Relaxed structures: AgCu4Zn8

In AgCu4Zn8, one Zn atom in 16 (12-fold site) was replaced by In or Au. All runs used one cell of 26 atoms, in which the atoms and the lattice relaxed.

AgCu4Zn8 (C2/m), relaxed in r2SCAN:
{"group": "C2/m", "cell": {"a": 9.823, "b": 8.491, "c": 4.942, "beta": 120.16}, "sites": [["Ag", "2a", 0, 0, 0], ["Cu", "4e", 0.25, 0.25, 0], ["Cu", "4f", 0.25, 0.25, 0.5], ["Zn", "4g", 0, 0.339, 0], ["Zn", "4h", 0, 0.2161, 0.5], ["Zn", "4i", 0.161, 0.5, 0.662], ["Zn", "4i", 0.2136, 0, 0.7139]]}

AgCu4Zn8 (C2/m), relaxed in PBEsol:
{"group": "C2/m", "cell": {"a": 9.775, "b": 8.449, "c": 4.92, "beta": 120.17}, "sites": [["Ag", "2a", 0, 0, 0], ["Cu", "4e", 0.25, 0.25, 0], ["Cu", "4f", 0.25, 0.25, 0.5], ["Zn", "4g", 0, 0.3386, 0], ["Zn", "4h", 0, 0.2157, 0.5], ["Zn", "4i", 0.1615, 0.5, 0.6624], ["Zn", "4i", 0.2131, 0, 0.7134]]}

AgCu4Zn8 (C2/m), relaxed in HSE06:
{"group": "C2/m", "cell": {"a": 9.968, "b": 8.62, "c": 5.014, "beta": 120.17}, "sites": [["Ag", "2a", 0, 0, 0], ["Cu", "4e", 0.25, 0.25, 0], ["Cu", "4f", 0.25, 0.25, 0.5], ["Zn", "4g", 0, 0.338, 0], ["Zn", "4h", 0, 0.2159, 0.5], ["Zn", "4i", 0.1621, 0.5, 0.6631], ["Zn", "4i", 0.2123, 0, 0.7126]]}

In substituting for Zn (12-fold site) in AgCu4Zn8 (C2/m), 1 in 16, relaxed in r2SCAN:
26
Lattice="-4.2715 -4.3063 2.4901 -4.2715 4.3063 -2.4901 -4.2715 -4.3037 -7.4657" pbc="T T T"
Zn -8.529 -2.156 -7.46
Zn -6.929 0.002 -7.467
Zn -9.937 -4.371 -7.409
Cu -10.709 -2.237 -6.225
Cu -6.438 -2.066 -6.219
Zn -8.584 -5.715 -5.019
In -5.873 -4.304 -4.977
Zn -4.258 -2.146 -4.984
Zn -5.665 0.068 -5.035
Zn -8.584 -2.894 -4.934
Ag -8.474 -0.018 -4.797
Cu -6.43 -2.073 -3.737
Cu -2.15 -2.138 -3.741
Cu -6.413 2.142 -3.74
Zn -8.552 -1.868 -2.485
Zn -6.676 0.001 -2.489
Zn -4.273 1.409 -2.533
Zn -7.13 -4.248 -2.433
Zn -4.273 -1.408 -2.445
Cu -6.413 -2.14 -1.238
Cu -6.43 2.074 -1.241
Cu -2.15 2.139 -1.237
Ag -8.474 0.019 -0.181
Zn -2.858 -0.056 -0.055
Zn -6.104 -4.306 0.001
Zn -4.281 -2.437 -0.003

In substituting for Zn (12-fold site) in AgCu4Zn8 (C2/m), 1 in 16, relaxed in PBEsol:
26
Lattice="-4.2493 -4.2835 2.4759 -4.2493 4.2835 -2.4759 -4.2493 -4.2822 -7.4254" pbc="T T T"
Zn -9.889 -4.353 -7.367
Zn -8.485 -2.164 -7.418
Zn -6.921 0.001 -7.426
Cu -10.653 -2.226 -6.192
Cu -6.404 -2.056 -6.184
Zn -8.537 -5.68 -4.996
In -5.815 -4.283 -4.95
Zn -4.236 -2.118 -4.958
Zn -5.64 0.071 -5.009
Zn -8.537 -2.885 -4.904
Ag -8.434 -0.018 -4.786
Cu -6.398 -2.064 -3.718
Cu -6.381 2.129 -3.72
Zn -8.508 -1.846 -2.471
Zn -6.646 0 -2.475
Zn -4.252 1.402 -2.521
Zn -7.083 -4.223 -2.429
Zn -4.252 -1.401 -2.43
Cu -6.387 -6.41 -1.246
Cu -6.381 -2.129 -1.231
Cu -6.398 2.064 -1.232
Cu -2.138 2.127 -1.229
Ag -8.434 0.019 -0.165
Zn -6.071 -4.283 0.001
Zn -4.258 -2.437 -0.004
Zn -2.834 -0.059 -0.046

In substituting for Zn (12-fold site) in AgCu4Zn8 (C2/m), 1 in 16, relaxed in HSE06:
26
Lattice="-4.3356 -4.3631 2.525 -4.3356 4.3631 -2.525 -4.3356 -4.3569 -7.5642" pbc="T T T"
Zn -8.654 -2.143 -7.561
Zn -7.017 0.005 -7.567
Zn -10.087 -4.416 -7.521
Cu -10.861 -2.255 -6.306
Cu -6.526 -2.099 -6.303
Zn -8.71 -5.791 -5.081
Zn -5.752 0.062 -5.088
In -5.993 -4.358 -5.042
Zn -8.71 -2.926 -5.003
Zn -4.318 -2.211 -5.048
Ag -8.611 -0.008 -4.91
Cu -2.18 -2.17 -3.785
Cu -6.523 -2.105 -3.782
Cu -6.51 2.172 -3.79
Zn -4.337 1.426 -2.568
Zn -7.236 -4.312 -2.46
Zn -8.68 -1.884 -2.516
Zn -4.337 -1.423 -2.477
Zn -6.804 0.002 -2.522
Cu -6.51 -2.169 -1.255
Cu -6.523 2.108 -1.262
Cu -2.18 2.173 -1.26
Ag -8.611 0.011 -0.134
Zn -2.9 -0.048 -0.059
Zn -6.177 -4.362 0.003
Zn -4.344 -2.476 -0.003

Au substituting for Zn (12-fold site) in AgCu4Zn8 (C2/m), 1 in 16, relaxed in r2SCAN:
26
Lattice="-4.2327 -4.2945 2.4878 -4.2327 4.2945 -2.4878 -4.2327 -4.2998 -7.4724" pbc="T T T"
Zn -7.028 -4.315 -7.454
Zn -8.486 -1.946 -7.475
Zn -6.743 -0.004 -7.47
Cu -10.613 -2.257 -6.227
Cu -6.38 -2.045 -6.226
Zn -8.476 -5.684 -5.006
Au -6.014 -4.298 -4.982
Zn -8.476 -2.913 -4.959
Zn -4.253 -2.357 -4.977
Zn -5.561 0.05 -5.011
Ag -8.394 -0.025 -4.874
Cu -2.13 -2.14 -3.743
Cu -6.378 -2.045 -3.741
Zn -7.028 -4.282 -2.511
Zn -8.482 -1.841 -2.484
Zn -4.242 -1.398 -2.469
Zn -6.623 -0.001 -2.49
Zn -4.242 1.395 -2.511
Cu -6.364 -2.151 -1.246
Cu -2.131 -2.146 -1.247
Cu -6.378 2.043 -1.239
Cu -2.13 2.137 -1.238
Ag -8.394 0.022 -0.106
Zn -6.087 -4.296 -0.002
Zn -4.249 -2.457 -0.008
Zn -5.561 -0.052 0.031

Au substituting for Zn (12-fold site) in AgCu4Zn8 (C2/m), 1 in 16, relaxed in PBEsol:
26
Lattice="-4.2092 -4.2711 2.476 -4.2092 4.2711 -2.476 -4.2092 -4.2768 -7.4378" pbc="T T T"
Cu -6.322 -2.15 -8.669
Zn -6.983 -4.292 -7.413
Zn -8.436 -1.954 -7.442
Zn -6.741 -0.004 -7.435
Cu -10.548 -2.244 -6.196
Cu -6.339 -2.036 -6.199
Zn -8.423 -5.646 -4.985
Au -5.953 -4.275 -4.959
Zn -4.226 -2.326 -4.953
Zn -5.536 0.05 -4.988
Zn -8.423 -2.905 -4.934
Ag -8.356 -0.026 -4.867
Cu -6.344 -2.037 -3.723
Zn -6.983 -4.259 -2.506
Zn -8.435 -1.821 -2.472
Zn -4.218 -1.392 -2.456
Zn -6.594 -0.001 -2.478
Zn -4.218 1.389 -2.501
Cu -6.322 -6.401 -1.25
Cu -6.33 -2.139 -1.239
Cu -2.121 -2.135 -1.242
Cu -6.344 2.034 -1.234
Ag -8.356 0.023 -0.09
Zn -6.054 -4.273 -0.002
Zn -4.226 -2.453 -0.009
Zn -5.536 -0.053 0.031

Au substituting for Zn (12-fold site) in AgCu4Zn8 (C2/m), 1 in 16, relaxed in HSE06:
26
Lattice="-4.2977 -4.354 2.5222 -4.2977 4.354 -2.5222 -4.2977 -4.3576 -7.5727" pbc="T T T"
Zn -7.129 -4.363 -7.551
Zn -8.619 -1.889 -7.58
Zn -6.787 -0.003 -7.571
Cu -10.767 -2.279 -6.307
Cu -6.469 -2.081 -6.313
Zn -8.597 -5.771 -5.064
Zn -5.648 0.039 -5.06
Au -6.169 -4.357 -5.049
Zn -8.597 -2.942 -5.034
Zn -4.321 -2.47 -5.04
Ag -8.533 -0.016 -4.98
Cu -2.16 -2.175 -3.788
Cu -6.474 -2.08 -3.787
Zn -7.129 -4.35 -2.547
Zn -8.614 -1.85 -2.516
Zn -4.308 -1.42 -2.509
Zn -6.741 -0.001 -2.524
Zn -4.308 1.418 -2.538
Cu -6.464 -2.179 -1.261
Cu -2.167 -2.177 -1.265
Cu -6.474 2.078 -1.261
Cu -2.16 2.173 -1.259
Ag -8.533 0.014 -0.067
Zn -6.181 -4.355 -0.002
Zn -4.316 -2.506 -0.009
Zn -5.648 -0.041 0.013
